Relaxed structures: VNb2W3

In VNb2W3, every Nb atom was replaced by Al, Ti, Ge or Mo. Each began in the structure of VNb2W3, and the atoms and the lattice relaxed within its symmetry.

VNb2W3 (P4/mmm), relaxed in vdW-DF3-opt2 (Quantum ESPRESSO):
{"group": "P4/mmm", "cell": {"a": 3.172, "c": 9.513}, "sites": [["Nb", "2g", 0, 0, 0.3293], ["V", "1a", 0, 0, 0], ["W", "1d", 0.5, 0.5, 0.5], ["W", "2h", 0.5, 0.5, 0.1572]]}

VNb2W3 (P4/mmm), relaxed in AM05 (VASP):
{"group": "P4/mmm", "cell": {"a": 3.154, "c": 9.45}, "sites": [["Nb", "2g", 0, 0, 0.3293], ["V", "1a", 0, 0, 0], ["W", "1d", 0.5, 0.5, 0.5], ["W", "2h", 0.5, 0.5, 0.1575]]}

VNb2W3 (P4/mmm), relaxed in rev-vdW-DF2 (CP2K):
{"group": "P4/mmm", "cell": {"a": 3.182, "c": 9.541}, "sites": [["Nb", "2g", 0, 0, 0.3293], ["V", "1a", 0, 0, 0], ["W", "1d", 0.5, 0.5, 0.5], ["W", "2h", 0.5, 0.5, 0.1569]]}

VAl2W3 (P4/mmm), unstable to distortion according to a learned potential, relaxed in PBEsol (our DFT code):
{"group": "P4/mmm", "cell": {"a": 3.252, "c": 8.363}, "sites": [["Al", "2g", 0, 0, 0.3331], ["V", "1a", 0, 0, 0], ["W", "1d", 0.5, 0.5, 0.5], ["W", "2h", 0.5, 0.5, 0.1643]]}

VAl2W3 (P4/mmm), unstable to distortion according to a learned potential, relaxed in vdW-DF3-opt2 (Quantum ESPRESSO):
{"group": "P4/mmm", "cell": {"a": 3.275, "c": 8.386}, "sites": [["Al", "2g", 0, 0, 0.333], ["V", "1a", 0, 0, 0], ["W", "1d", 0.5, 0.5, 0.5], ["W", "2h", 0.5, 0.5, 0.1639]]}

VAl2W3 (P4/mmm), unstable to distortion according to a learned potential, relaxed in AM05 (VASP):
{"group": "P4/mmm", "cell": {"a": 3.245, "c": 8.374}, "sites": [["Al", "2g", 0, 0, 0.333], ["V", "1a", 0, 0, 0], ["W", "1d", 0.5, 0.5, 0.5], ["W", "2h", 0.5, 0.5, 0.1642]]}

VAl2W3 (P4/mmm), unstable to distortion according to a learned potential, relaxed in r2SCAN+SOC (our DFT code):
{"group": "P4/mmm", "cell": {"a": 3.268, "c": 8.377}, "sites": [["Al", "2g", 0, 0, 0.3335], ["V", "1a", 0, 0, 0], ["W", "1d", 0.5, 0.5, 0.5], ["W", "2h", 0.5, 0.5, 0.1646]]}

VAl2W3 (P4/mmm), unstable to distortion according to a learned potential, relaxed in HSE06 (our DFT code):
{"group": "P4/mmm", "cell": {"a": 3.264, "c": 8.358}, "sites": [["Al", "2g", 0, 0, 0.3326], ["V", "1a", 0, 0, 0], ["W", "1d", 0.5, 0.5, 0.5], ["W", "2h", 0.5, 0.5, 0.1633]]}

VAl2W3 (P4/mmm), unstable to distortion according to a learned potential, relaxed in rev-vdW-DF2 (CP2K):
{"group": "P4/mmm", "cell": {"a": 3.278, "c": 8.392}, "sites": [["Al", "2g", 0, 0, 0.3333], ["V", "1a", 0, 0, 0], ["W", "1d", 0.5, 0.5, 0.5], ["W", "2h", 0.5, 0.5, 0.1646]]}

VTi2W3 (P4/mmm), relaxed in vdW-DF3-opt2 (Quantum ESPRESSO):
{"group": "P4/mmm", "cell": {"a": 3.102, "c": 9.521}, "sites": [["Ti", "2g", 0, 0, 0.331], ["V", "1a", 0, 0, 0], ["W", "1d", 0.5, 0.5, 0.5], ["W", "2h", 0.5, 0.5, 0.1573]]}

VTi2W3 (P4/mmm), relaxed in AM05 (VASP):
{"group": "P4/mmm", "cell": {"a": 3.084, "c": 9.467}, "sites": [["Ti", "2g", 0, 0, 0.3309], ["V", "1a", 0, 0, 0], ["W", "1d", 0.5, 0.5, 0.5], ["W", "2h", 0.5, 0.5, 0.1573]]}

VTi2W3 (P4/mmm), relaxed in r2SCAN+SOC (our DFT code):
{"group": "P4/mmm", "cell": {"a": 3.108, "c": 9.564}, "sites": [["Ti", "2g", 0, 0, 0.3311], ["V", "1a", 0, 0, 0], ["W", "1d", 0.5, 0.5, 0.5], ["W", "2h", 0.5, 0.5, 0.156]]}

VTi2W3 (P4/mmm), relaxed in HSE06 (our DFT code):
{"group": "P4/mmm", "cell": {"a": 3.105, "c": 9.532}, "sites": [["Ti", "2g", 0, 0, 0.3318], ["V", "1a", 0, 0, 0], ["W", "1d", 0.5, 0.5, 0.5], ["W", "2h", 0.5, 0.5, 0.155]]}

VTi2W3 (P4/mmm), relaxed in rev-vdW-DF2 (CP2K):
{"group": "P4/mmm", "cell": {"a": 3.11, "c": 9.529}, "sites": [["Ti", "2g", 0, 0, 0.3312], ["V", "1a", 0, 0, 0], ["W", "1d", 0.5, 0.5, 0.5], ["W", "2h", 0.5, 0.5, 0.1573]]}

VGe2W3 (P4/mmm), relaxed in PBEsol (our DFT code):
{"group": "P4/mmm", "cell": {"a": 3.236, "c": 8.448}, "sites": [["Ge", "2g", 0, 0, 0.3251], ["V", "1a", 0, 0, 0], ["W", "1d", 0.5, 0.5, 0.5], ["W", "2h", 0.5, 0.5, 0.161]]}

VGe2W3 (P4/mmm), relaxed in vdW-DF3-opt2 (Quantum ESPRESSO):
{"group": "P4/mmm", "cell": {"a": 3.254, "c": 8.488}, "sites": [["Ge", "2g", 0, 0, 0.3248], ["V", "1a", 0, 0, 0], ["W", "1d", 0.5, 0.5, 0.5], ["W", "2h", 0.5, 0.5, 0.1606]]}

VGe2W3 (P4/mmm), relaxed in AM05 (VASP):
{"group": "P4/mmm", "cell": {"a": 3.23, "c": 8.439}, "sites": [["Ge", "2g", 0, 0, 0.3253], ["V", "1a", 0, 0, 0], ["W", "1d", 0.5, 0.5, 0.5], ["W", "2h", 0.5, 0.5, 0.1611]]}

VGe2W3 (P4/mmm), relaxed in r2SCAN+SOC (our DFT code):
{"group": "P4/mmm", "cell": {"a": 3.255, "c": 8.462}, "sites": [["Ge", "2g", 0, 0, 0.3249], ["V", "1a", 0, 0, 0], ["W", "1d", 0.5, 0.5, 0.5], ["W", "2h", 0.5, 0.5, 0.1613]]}

VGe2W3 (P4/mmm), relaxed in HSE06 (our DFT code):
{"group": "P4/mmm", "cell": {"a": 3.257, "c": 8.403}, "sites": [["Ge", "2g", 0, 0, 0.3256], ["V", "1a", 0, 0, 0], ["W", "1d", 0.5, 0.5, 0.5], ["W", "2h", 0.5, 0.5, 0.1595]]}

VGe2W3 (P4/mmm), relaxed in rev-vdW-DF2 (CP2K):
{"group": "P4/mmm", "cell": {"a": 3.273, "c": 8.514}, "sites": [["Ge", "2g", 0, 0, 0.3248], ["V", "1a", 0, 0, 0], ["W", "1d", 0.5, 0.5, 0.5], ["W", "2h", 0.5, 0.5, 0.1597]]}

VMo2W3 (P4/mmm), relaxed in PBEsol (our DFT code):
{"group": "P4/mmm", "cell": {"a": 3.116, "c": 9.324}, "sites": [["Mo", "2g", 0, 0, 0.3305], ["V", "1a", 0, 0, 0], ["W", "1d", 0.5, 0.5, 0.5], ["W", "2h", 0.5, 0.5, 0.162]]}

VMo2W3 (P4/mmm), relaxed in vdW-DF3-opt2 (Quantum ESPRESSO):
{"group": "P4/mmm", "cell": {"a": 3.131, "c": 9.369}, "sites": [["Mo", "2g", 0, 0, 0.3305], ["V", "1a", 0, 0, 0], ["W", "1d", 0.5, 0.5, 0.5], ["W", "2h", 0.5, 0.5, 0.1618]]}

VMo2W3 (P4/mmm), relaxed in AM05 (VASP):
{"group": "P4/mmm", "cell": {"a": 3.113, "c": 9.312}, "sites": [["Mo", "2g", 0, 0, 0.3305], ["V", "1a", 0, 0, 0], ["W", "1d", 0.5, 0.5, 0.5], ["W", "2h", 0.5, 0.5, 0.1621]]}

VMo2W3 (P4/mmm), relaxed in r2SCAN+SOC (our DFT code):
{"group": "P4/mmm", "cell": {"a": 3.132, "c": 9.384}, "sites": [["Mo", "2g", 0, 0, 0.3305], ["V", "1a", 0, 0, 0], ["W", "1d", 0.5, 0.5, 0.5], ["W", "2h", 0.5, 0.5, 0.1623]]}

VMo2W3 (P4/mmm), relaxed in HSE06 (our DFT code):
{"group": "P4/mmm", "cell": {"a": 3.121, "c": 9.353}, "sites": [["Mo", "2g", 0, 0, 0.3308], ["V", "1a", 0, 0, 0], ["W", "1d", 0.5, 0.5, 0.5], ["W", "2h", 0.5, 0.5, 0.1623]]}

VMo2W3 (P4/mmm), relaxed in rev-vdW-DF2 (CP2K):
{"group": "P4/mmm", "cell": {"a": 3.139, "c": 9.392}, "sites": [["Mo", "2g", 0, 0, 0.3305], ["V", "1a", 0, 0, 0], ["W", "1d", 0.5, 0.5, 0.5], ["W", "2h", 0.5, 0.5, 0.1616]]}

VMo2W3 (P4/mmm), held on the lattice of VNb2W3, relaxed in r2SCAN (our DFT code):
{"group": "P4/mmm", "cell": {"a": 3.18, "c": 9.512}, "sites": [["Mo", "2g", 0, 0, 0.3308], ["V", "1a", 0, 0, 0], ["W", "1d", 0.5, 0.5, 0.5], ["W", "2h", 0.5, 0.5, 0.163]]}

VMo2W3 (P4/mmm), held on the lattice of VNb2W3, relaxed in PBEsol (our DFT code):
{"group": "P4/mmm", "cell": {"a": 3.158, "c": 9.464}, "sites": [["Mo", "2g", 0, 0, 0.3307], ["V", "1a", 0, 0, 0], ["W", "1d", 0.5, 0.5, 0.5], ["W", "2h", 0.5, 0.5, 0.1627]]}

VMo2W3 (P4/mmm), held on the lattice of VNb2W3, relaxed in vdW-DF3-opt2 (Quantum ESPRESSO):
{"group": "P4/mmm", "cell": {"a": 3.172, "c": 9.514}, "sites": [["Mo", "2g", 0, 0, 0.3307], ["V", "1a", 0, 0, 0], ["W", "1d", 0.5, 0.5, 0.5], ["W", "2h", 0.5, 0.5, 0.1624]]}

VMo2W3 (P4/mmm), held on the lattice of VNb2W3, relaxed in AM05 (VASP):
{"group": "P4/mmm", "cell": {"a": 3.154, "c": 9.451}, "sites": [["Mo", "2g", 0, 0, 0.3307], ["V", "1a", 0, 0, 0], ["W", "1d", 0.5, 0.5, 0.5], ["W", "2h", 0.5, 0.5, 0.1627]]}

VMo2W3 (P4/mmm), held on the lattice of VNb2W3, relaxed in r2SCAN+SOC (our DFT code):
{"group": "P4/mmm", "cell": {"a": 3.177, "c": 9.533}, "sites": [["Mo", "2g", 0, 0, 0.3308], ["V", "1a", 0, 0, 0], ["W", "1d", 0.5, 0.5, 0.5], ["W", "2h", 0.5, 0.5, 0.1629]]}

VMo2W3 (P4/mmm), held on the lattice of VNb2W3, relaxed in HSE06 (our DFT code):
{"group": "P4/mmm", "cell": {"a": 3.183, "c": 9.428}, "sites": [["Mo", "2g", 0, 0, 0.331], ["V", "1a", 0, 0, 0], ["W", "1d", 0.5, 0.5, 0.5], ["W", "2h", 0.5, 0.5, 0.163]]}

VMo2W3 (P4/mmm), held on the lattice of VNb2W3, relaxed in rev-vdW-DF2 (CP2K):
{"group": "P4/mmm", "cell": {"a": 3.182, "c": 9.541}, "sites": [["Mo", "2g", 0, 0, 0.3307], ["V", "1a", 0, 0, 0], ["W", "1d", 0.5, 0.5, 0.5], ["W", "2h", 0.5, 0.5, 0.1622]]}
